Computed properties of Cu8PdPt (P4/m)

Cu8PdPt was modelled from Ir4Pt (I4/m) by replacing 50% of the Pt by Pd in an ordered pattern, then replacing Ir by Cu.

r2SCAN: meta-GGA DFT, gave the structure
PBEsol: plane-wave DFT, relaxed for itself
MACE-MPA-0: machine-learned potential, relaxed for itself

Computing times, on virtual CPUs of a shared AMD EPYC server
Method | k-points | One run
r2SCAN | 8×5×5 | 61 s on 1 CPU
PBEsol | 8×5×5 | 41 s on 1 CPU
r2SCAN+SOC | 8×5×5 | 79 s on 2 CPUs
MACE-MPA-0 | n/a | under 1 s on 1 CPU
One run is the wall time to compute the 10-atom cell from scratch, at fixed geometry with those k-points, plus any analysis of its bands, orbitals and charges, which differs between methods.

The density of states is a broadened average over interpolated bands, and can be 20% or more from the value at the Fermi level itself.

Formation energy (eV/atom): r2SCAN gives −0.090, PBEsol gives −0.075, MACE-MPA-0 gives −0.092
Volume per atom (Å³): r2SCAN gives 12.26, PBEsol gives 12.10, MACE-MPA-0 gives 12.78
Bulk modulus (GPa): PBEsol gives 183, MACE-MPA-0 gives 147
Density of states at E_F (states/eV per atom): r2SCAN gives 0.37, PBEsol gives 0.39
Highest phonon at Γ (cm⁻¹): r2SCAN gives 237, PBEsol gives 244, MACE-MPA-0 gives 222

It has no band gap in r2SCAN. With 11×7×7 k-points in place of 8×5×5, r2SCAN gives a density of states at E_F of 0.32 states/eV per atom.

At 0 K, r2SCAN finds no imaginary vibration at the zone centre.

The crystal is tetragonal (P4/m). Its primitive cell in POSCAR format:
Cu8PdPt
1.0
0 0 3.6958
-5.7607 0 0
0 -5.7607 0
Cu Pd Pt
8 1 1
Direct
0 0.5951 0.8037
0.5 0.0961 0.3032
0.5 0.9039 0.6968
0 0.4049 0.1963
0 0.8037 0.4049
0.5 0.3032 0.9039
0.5 0.6968 0.0961
0 0.1963 0.5951
0 0 0
0.5 0.5 0.5